Relaxed structures: In4Ga4As3Sb5

In In4Ga4As3Sb5, every Ga atom was replaced by B or Al. Each began in the structure of In4Ga4As3Sb5, and the atoms and the lattice relaxed within its symmetry.

In4Al4As3Sb5 (Pmm2), held on the lattice of In4Ga4As3Sb5, relaxed in PBEsol (VASP):
{"group": "Pmm2", "cell": {"a": 4.35, "b": 4.356, "c": 24.638}, "sites": [["Al", "1a", 0, 0, 0.0021], ["Al", "1a", 0, 0, 0.2463], ["Al", "1a", 0, 0, 0.4913], ["Al", "1a", 0, 0, 0.7559], ["As", "1b", 0, 0.5, 0.2974], ["As", "1c", 0.5, 0, 0.1951], ["As", "1c", 0.5, 0, 0.9499], ["In", "1d", 0.5, 0.5, 0.1337], ["In", "1d", 0.5, 0.5, 0.359], ["In", "1d", 0.5, 0.5, 0.6236], ["In", "1d", 0.5, 0.5, 0.8882], ["Sb", "1b", 0, 0.5, 0.0635], ["Sb", "1b", 0, 0.5, 0.5532], ["Sb", "1b", 0, 0.5, 0.8177], ["Sb", "1c", 0.5, 0, 0.4293], ["Sb", "1c", 0.5, 0, 0.6938]]}
